Relaxed structures: Cs2HfCl6

Films of Cs2HfCl6 with (111) faces were cut to different thicknesses. Each has the bulk's composition, and bare surfaces. Indices refer to the conventional cell of the ordered crystal (Fm-3m). The in-plane lattice was held at the bulk's, and all atoms relaxed.

The (111) surface of Cs2HfCl6 (Fm-3m), 5.9 Å film, relaxed in PBEsol (GPAW):
9
Lattice="7.2848 0 0 -3.6424 6.3088 0 0 0 15.974" pbc="T T F"
Cs 0 0 6.643
Cl 3.642 0.098 6.58
Cl 1.906 3.105 6.58
Cl 5.378 3.105 6.58
Hf 3.642 2.103 7.987
Cs 0 4.206 9.331
Cl 1.906 1.101 9.394
Cl 5.378 1.101 9.394
Cl 3.642 4.108 9.394

The (111) surface of Cs2HfCl6 (Fm-3m), 17.8 Å film, relaxed in PBEsol (GPAW):
27
Lattice="7.2848 0 0 -3.6424 6.3088 0 0 0 27.87" pbc="T T F"
Cl 3.642 0.086 6.517
Cl 1.896 3.111 6.517
Cl 5.389 3.111 6.517
Cs 0 0 6.606
Hf 3.642 2.103 7.884
Cl 1.923 1.11 9.337
Cl 5.362 1.11 9.337
Cl 3.642 4.088 9.337
Cs 0 4.206 9.453
Cs 3.642 2.103 12.413
Cl 0 2.209 12.521
Cl -1.73 5.205 12.521
Cl 1.73 5.205 12.521
Hf 0 4.206 13.935
Cl -1.73 3.207 15.349
Cl 1.73 3.207 15.349
Cl 0 6.203 15.349
Cs 0 0 15.457
Cs 0 4.206 18.417
Cl 1.719 0.993 18.533
Cl 5.565 0.993 18.533
Cl 3.642 4.323 18.533
Hf 0 0 19.986
Cs 3.642 2.103 21.265
Cl 0 2.016 21.353
Cl -1.896 5.301 21.353
Cl 1.896 5.301 21.353
